KZn4As3 (P4/mmm)

This crystal was derived from RbZn4As3 (P4/mmm) by replacing Rb by K.

Method
The geometry is from r2SCAN (VASP, 450 eV cutoff) under symmetry constraints. Single-point runs followed with the hybrid HSE06 (VASP). Values from PBEsol (VASP) and the machine-learned potential PET-OMAD-S follow a separate relaxation.

Computing times, on virtual CPUs of a shared Intel Xeon server
Method | k-points | One run
r2SCAN (VASP) | 10×10×4 | not given
r2SCAN (GPAW) | 10×10×4 | 6.1 min on 8 CPUs
PBEsol (VASP) | 10×10×4 | not given
SCAN (VASP) | 10×10×4 | not given
HSE06 (VASP) | 5×5×2 | not given
PET-OMAD-S | n/a | under 1 s on 1 CPU
One run is the wall time to compute the 8-atom cell from scratch, at fixed geometry with those k-points, plus any analysis of its bands, orbitals and charges, which differs between methods.

Structure
The crystal is tetragonal (P4/mmm). Its primitive cell in POSCAR format:
KZn4As3
1.0
4.125 0 0
0 4.125 0
0 0 10.2218
Zn As K
4 3 1
Direct
0 0.5 0.1615
0 0.5 0.8385
0.5 0 0.8385
0.5 0 0.1615
0 0 0
0.5 0.5 0.2977
0.5 0.5 0.7023
0 0 0.5

Properties
Property | Method and value
Band gap (eV) | r2SCAN gives 0.38, HSE06 gives 0.80, PBEsol gives 0.00
Formation energy (eV/atom) | r2SCAN gives −0.385, PBEsol gives −0.252, PET-OMAD-S gives −0.262
Volume per atom (Å³) | r2SCAN gives 21.74, PBEsol gives 21.25, PET-OMAD-S gives 21.11
Bulk modulus (GPa) | PBEsol gives 37, PET-OMAD-S gives 36
Harmonic-mean electron mass (m_e) | r2SCAN gives 0.216
Harmonic-mean hole mass (m_e) | r2SCAN gives 0.54
Shear modulus (GPa) | PBEsol gives 17, PET-OMAD-S gives 17
Debye temperature from elasticity (K) | PBEsol gives 218, PET-OMAD-S gives 216
Highest TO phonon at Γ (cm⁻¹) | PBEsol gives 228, PET-OMAD-S gives 225

In r2SCAN the gap is nearly direct; the valence edge is mainly As p; the conduction edge is mainly Zn s.

Stability
At 0 K, PBEsol finds no imaginary vibration at the zone centre.